Tetragonal LaAgIn3 from first principles

This crystal was built from LaPtIn3 (I4mm) by replacing Pt by Ag.

The DFT code relaxed the cell in r2SCAN, with the DFT code's soft PAW datasets, plane waves to 500 eV, Gaussian smearing of 0.1 eV. A copy was also relaxed with PBEsol.

Computing times, on virtual CPUs of a shared AMD EPYC server
Method | k-points | One run
r2SCAN | 9×9×9 | 61 s on 1 CPU
PBEsol | 9×9×9 | 42 s on 1 CPU
r2SCAN+rVV10 | 9×9×9 | 36 s on 1 CPU
HSE06 | 7×7×7 | 53 s on 6 CPUs
One run is the wall time to compute the 5-atom cell from scratch, at fixed geometry with those k-points, plus any analysis of its bands, orbitals and charges, which differs between methods.

The plasma energy is the unscreened one, from the bands' slopes on the Fermi surface, which was sampled on a fine grid of its own, and not on the k-mesh. It is not the plasmon's energy, which is shifted by transitions between bands. Among metals that have been measured, Drude fits to optical data mostly come within 10% of such values for simple and noble metals. They are up to about 40% lower for transition metals and their compounds, and lower still for strongly correlated ones. The mean over directions is a root mean square, and can be far from the value in any one direction: here the values in the basal plane and along c differ by a factor of up to 2.1. The resistivity is only the part that phonons cause in a perfect, ordered crystal, by the Boltzmann equation with harmonic phonons and no thermal expansion. In tests, half of 74 compounds measured 1.1 to 2 times r2SCAN's value, or 1.2 to 2.1 times PBEsol's, in part from their defects. A quarter measured more, carbides often several times as much, and a few about a third less than was computed. The mean over directions is the inverse of the mean conductivity, and is near a polycrystal's value.

Method | Formation energy (eV/atom) | Volume per atom (Å³) | Resistivity from phonons at 300 K (mean over directions), in μΩ cm | Drude plasma energy (mean over directions), in eV
r2SCAN | −0.475 | 25.61 | 26.4 | 3.60
PBEsol | −0.397 | 24.81 | 25.6 | 3.49

It has no band gap in r2SCAN, and the states at the Fermi level are mainly In p and La d. It has none in HSE06 either.

At 0 K, r2SCAN finds no imaginary vibration in a supercell of 135 atoms.

data_LaAgIn3
_symmetry_space_group_name_H-M 'I4mm'
_symmetry_Int_Tables_number 107
_cell_length_a 4.587
_cell_length_b 4.587
_cell_length_c 12.168
_cell_angle_alpha 90
_cell_angle_beta 90
_cell_angle_gamma 90
loop_
_atom_site_label
_atom_site_fract_x
_atom_site_fract_y
_atom_site_fract_z
In1 0 0 0.4048
In2 0 0.5 0.2504
La1 0 0 0.0035
Ag1 0 0 0.622